Crystal record: PtCo2RuAl4 (I4/mmm)

This crystal was derived from IrCo3Al4 (P4/mmm) by replacing Ir by Pt, then replacing 33.3% of the Co by Ru in an ordered pattern.

How was it computed?
VASP relaxed the cell in r2SCAN, with PBE PAW potentials (Al, Co, Ru_pv, Pt), a 450 eV cutoff, Gaussian smearing of 0.1 eV. A copy was also relaxed with PBEsol (VASP) and the machine-learned potential PET-OMat-S.

Computing times, on virtual CPUs of a shared Intel Xeon server
Method | k-points | One run
r2SCAN (VASP) | 7×7×7 | not given
PBEsol (VASP) | 7×7×7 | not given
PET-OMat-S | n/a | under 1 s on 1 CPU
PBEsol+DMFT (w2dynamics) | 8×8×8 | 16 min on 16 CPUs
One run is the wall time to compute the 16-atom cell from scratch, at fixed geometry with those k-points, plus any analysis of its bands, orbitals and charges, which differs between methods. DMFT's k-points and times are for primitive cells, which can have fewer atoms, and one run covers its bands and all the iterations of its loop.

r2SCAN tends to overstate a metal's moments. The density of states is a broadened average over interpolated bands, and can be 20% or more from the value at the Fermi level itself. The spins were started parallel, and another order may lie lower.

Where are the atoms?
data_PtCo2RuAl4
_symmetry_space_group_name_H-M 'I4/mmm'
_symmetry_Int_Tables_number 139
_cell_length_a 4.164
_cell_length_b 4.164
_cell_length_c 23.203
_cell_angle_alpha 90
_cell_angle_beta 90
_cell_angle_gamma 90
loop_
_atom_site_label
_atom_site_fract_x
_atom_site_fract_y
_atom_site_fract_z
Al1 0 0.5 0.0589
Al2 0 0.5 0.1803
Co1 0 0 0
Co2 0 0 0.5
Ru1 0 0 0.122
Co3 0 0 0.3782
Pt1 0 0 0.2512

What does the calculation predict?
Formation energy (eV/atom): r2SCAN gives −0.750, PBEsol gives −0.732, PET-OMat-S gives −0.725
Spin moment per atom (μB): r2SCAN gives 0.04, PBEsol gives 0.01
Volume per atom (Å³): r2SCAN gives 12.57, PBEsol gives 12.50, PET-OMat-S gives 12.87
Bulk modulus (GPa): PET-OMat-S gives 184
Density of states within 0.4 eV of E_F (states/eV per atom): r2SCAN gives 0.26, PBEsol gives 0.35

It has no band gap in r2SCAN, and the states at the Fermi level are mainly Co d and Pt d. Dynamical mean-field theory (PBEsol+DMFT in w2dynamics; U = 7.3 eV and J = 0.88 eV on Co d; U = 4.7 eV and J = 0.62 eV on Ru d) describes the paramagnet at 600 K. Such results depend on U and J. The paramagnet is a Fermi liquid. It has a mass enhancement of 1.3 and no large unscreened d moment.

What is known of its stability?
At 0 K, PET-OMat-S finds no imaginary vibration in a supercell of 64 atoms.